Tetragonal V7WMo4Pd4 from first principles

This crystal was derived from V2MoPd (P4/nmm) by replacing 12.5% of the V by W in an ordered pattern.

How was it computed?
We optimised the atoms and lattice with plane-wave r2SCAN in our DFT code, keeping the symmetry. For comparison we relaxed it with the hybrid HSE06 (our DFT code) and PBEsol (our DFT code).

Computing times, on virtual CPUs of a shared AMD EPYC server
Method | k-points | One run
r2SCAN (our DFT code) | 7×7×7 | 2.9 min on 1 CPU
r2SCAN (VASP) | 7×7×7 | not given
PBEsol (our DFT code) | 7×7×7 | 1.9 min on 1 CPU
r2SCAN+SOC (our DFT code) | 7×7×7 | 2.3 min on 4 CPUs
HSE06 (our DFT code) | 7×7×7 | 82 s on 16 CPUs
One run is the wall time to compute the 16-atom cell from scratch, at fixed geometry with those k-points, plus any analysis of its bands, orbitals and charges, which differs between methods.

HSE06 tends to make a metal's bands too wide and its moments too large, so a GGA is often nearer to measurement. The density of states is a broadened average over interpolated bands, and can be 20% or more from the value at the Fermi level itself. A review of the runs doubts the density of states, as the average over energy may be far from the value at the Fermi level itself, and can even change the other way.

Where are the atoms?
data_V7WMo4Pd4
_symmetry_space_group_name_H-M 'I4mm'
_symmetry_Int_Tables_number 107
_cell_length_a 4.348
_cell_length_b 4.348
_cell_length_c 24.418
_cell_angle_alpha 90
_cell_angle_beta 90
_cell_angle_gamma 90
loop_
_atom_site_label
_atom_site_fract_x
_atom_site_fract_y
_atom_site_fract_z
W1 0 0 0.7811
V1 0 0 0.2823
V2 0 0.5 0.217
V3 0 0 0.9059
V4 0 0 0.4049
V5 0 0.5 0.0954
Mo1 0 0 0.1564
Mo2 0 0 0.6561
Mo3 0 0.5 0.3441
Pd1 0 0 0.0372
Pd2 0 0 0.5372
Pd3 0 0.5 0.463

What does the calculation predict?
Property | r2SCAN | HSE06 | PBEsol
Formation energy (eV/atom) | −0.182 | −0.225 | −0.174
Volume per atom (Å³) | 14.43 | 14.29 | 14.13
Bulk modulus (GPa) | n/a | n/a | 227
Density of states within 0.4 eV of E_F (states/eV per atom) | 0.70 | 0.46 | 0.75
Shear modulus (GPa) | n/a | n/a | 81
Debye temperature from elasticity (K) | n/a | n/a | 395

It has no band gap in r2SCAN. It has none in HSE06 either.

What is known of its stability?
At 0 K, the machine-learned potential PET-MAD-S 1.6 finds no imaginary vibration in a supercell of 64 atoms. Its r2SCAN energy of mixing from V2MoPd and W2MoPd in the P4/nmm structure is −32 meV/atom.